WMo3Te3S2Se3 (Pm)

WMo3Te3S2Se3 was built from WMo3S5Se3 (Pm; itself made from MoS2 by substitution) by replacing 60% of the S by Te in an ordered pattern.

Method
r2SCAN+rVV10: meta-GGA DFT (VASP), gave the structure
G0W0@PBE: many-body GW (VASP), at the r2SCAN+rVV10 geometry

Computing times, on virtual CPUs of a shared Intel Xeon server
Method | k-points | One run
r2SCAN+rVV10 (VASP) | 5×8×2 | not given
LAK (VASP) | 5×8×2 | not given
HSE06@PBE (GPAW) | 3×5×1 | 99 s on 4 CPUs
G0W0@PBE (VASP) | 2×4×1 | not given
One run is the wall time to compute the 12-atom cell from scratch, at fixed geometry with those k-points, plus any analysis of its bands, orbitals and charges, which differs between methods.

The G0W0@PBE k-mesh misses a band edge, which was reached by a step of 0.20 eV along the r2SCAN+rVV10 bands. Spin-orbit coupling is left out of the properties listed below, though the crystal holds Te and W. The formation energy's elemental references include the S8 molecule.

Structure
data_WMo3Te3S2Se3
_symmetry_space_group_name_H-M 'Pm'
_symmetry_Int_Tables_number 6
_cell_length_a 5.786
_cell_length_b 3.359
_cell_length_c 13.554
_cell_angle_alpha 90
_cell_angle_beta 90.89
_cell_angle_gamma 90
loop_
_atom_site_label
_atom_site_fract_x
_atom_site_fract_y
_atom_site_fract_z
S1 0.196 0 0.852
Te1 0.3009 0.5 0.1129
S2 0.6874 0.5 0.637
Te2 0.8101 0 0.3939
Te3 0.6987 0.5 0.8842
Se1 0.1909 0 0.6186
Se2 0.3122 0.5 0.3733
Se3 0.804 0 0.1342
Mo1 0.3555 0.5 0.7436
Mo2 0.6407 0.5 0.2532
Mo3 0.8635 0 0.7432
W1 0.1401 0 0.2538

Properties
Property | r2SCAN+rVV10 | G0W0@PBE
Band gap (eV) | 0.70 | 1.08
Formation energy (eV/atom) | −0.592 | n/a
Volume per atom (Å³) | 21.95 | n/a
Harmonic-mean electron mass (m_e) | 0.692 | n/a

In r2SCAN+rVV10 the gap is indirect.

Stability
Its r2SCAN+rVV10 energy of mixing from WMo3S5Se3 and WMo3Te5Se3 in the Pm structure is +18 meV/atom.